Relaxed structures: Hg2PBr

Films of Hg2PBr with (11-20) faces were cut to different thicknesses. Each has the bulk's composition, and bare surfaces. Indices refer to the conventional cell of the ordered crystal (R3m). The in-plane lattice was held at the bulk's, and all atoms relaxed.

The (11-20) surface of Hg2PBr (R3m), 4.3 Å film, relaxed in PBE (Quantum ESPRESSO):
8
Lattice="8.0095 0.0521 0 -2.4541 7.1986 0 0 0 15.1646" pbc="T T F"
P -1.212 6.223 6.051
Hg 1.013 6.783 6.864
Br 4.382 2.567 6.965
Hg 0.307 0.689 7.606
Hg -0.92 4.288 7.559
Br 3.155 6.166 8.199
Hg 2.241 3.184 8.3
P 0.015 2.624 9.114

The (11-20) surface of Hg2PBr (R3m), 8.7 Å film, relaxed in PBE (Quantum ESPRESSO):
16
Lattice="8.0095 0.0521 0 -2.4541 7.1986 0 0 0 19.4938" pbc="T T F"
Hg 2.683 0.627 6.093
Br 4.262 2.59 6.245
P -1.615 6.299 6.158
Hg -0.527 4.33 7.113
P 0.198 2.511 8.572
Hg -1.743 6.899 8.638
Br 3.228 6.045 8.877
Hg 2.494 3.223 8.97
Hg 1.267 6.823 10.523
Br 4.455 2.446 10.617
Hg -0.516 3.3 10.856
P -1.029 6.11 10.921
Hg 0.7 0.73 12.38
Br 3.035 6.189 13.249
P -0.388 2.699 13.336
Hg 1.456 4.226 13.401
